Relaxed structures: Rh2CdPb3

Films of Rh2CdPb3 with (110) faces were cut to different thicknesses. Each has the bulk's composition, and bare surfaces. Indices refer to the conventional cell of the ordered crystal (Fmm2). On the tetragonal axes of the simpler crystal in which Cd and Pb aren't told apart, (110) is of the type {112}. The in-plane lattice was held at the bulk's, and all atoms relaxed.

The (110) surface of Rh2CdPb3 (Fmm2), 5.0 Å film, relaxed in PBE (Quantum ESPRESSO):
12
Lattice="9.3898 0 0 0 5.6193 0 0 0 17.165" pbc="T T F"
Pb 0.125 4.577 5.849
Pb 7.752 1.528 7.108
Cd 1.61 1.618 7.379
Rh 7.399 4.151 7.507
Pb 4.614 5.266 7.637
Rh 1.975 4.31 7.795
Rh 6.67 0.27 9.37
Pb 9.309 4.933 9.528
Rh 2.704 0.429 9.658
Cd 6.305 2.962 9.786
Pb 3.057 3.053 10.057
Pb 4.82 0.004 11.316

The (110) surface of Rh2CdPb3 (Fmm2), 7.5 Å film, relaxed in PBE (Quantum ESPRESSO):
18
Lattice="9.3898 0 0 0 5.6193 0 0 0 19.6677" pbc="T T F"
Pb 0.022 3.098 6.432
Pb 6.374 1.537 7.19
Cd 3.1 1.541 7.361
Rh 2.247 4.256 7.541
Rh 7.194 4.322 7.498
Pb 0.008 0.291 8.116
Pb 4.697 4.488 8.776
Rh 2.37 0.244 9.834
Rh 6.96 0.244 9.834
Pb 1.441 3.053 9.834
Cd 7.67 3.053 9.834
Pb 4.697 1.619 10.891
Pb 0.008 0.197 11.552
Rh 2.247 1.851 12.127
Rh 7.194 1.785 12.17
Cd 3.1 4.566 12.307
Pb 6.374 4.57 12.477
Pb 0.022 3.009 13.236

The (110) surface of Rh2CdPb3 (Fmm2), 10.0 Å film, relaxed in PBE (Quantum ESPRESSO):
24
Lattice="9.3898 0 0 0 5.6193 0 0 0 22.1704" pbc="T T F"
Pb 0.042 3.025 6.442
Pb 6.433 1.487 7.137
Cd 3.041 1.511 7.372
Rh 7.205 4.257 7.495
Rh 2.214 4.203 7.617
Pb 0.025 0.232 8.103
Pb 4.7 4.491 8.662
Rh 7.007 0.267 9.762
Cd 7.749 3.007 9.845
Rh 2.388 0.245 9.906
Pb 1.481 3.032 9.986
Pb 4.663 1.755 10.637
Pb 9.358 0.259 11.533
Pb 6.176 4.602 12.185
Rh 7.083 1.769 12.265
Cd 3.055 4.626 12.326
Rh 2.312 1.747 12.409
Pb 0.005 3.142 13.509
Pb 4.72 1.782 14.067
Rh 6.909 3.43 14.554
Rh 2.51 3.376 14.676
Cd 7.736 0.503 14.798
Pb 1.738 0.528 15.033
Pb 4.737 4.608 15.729
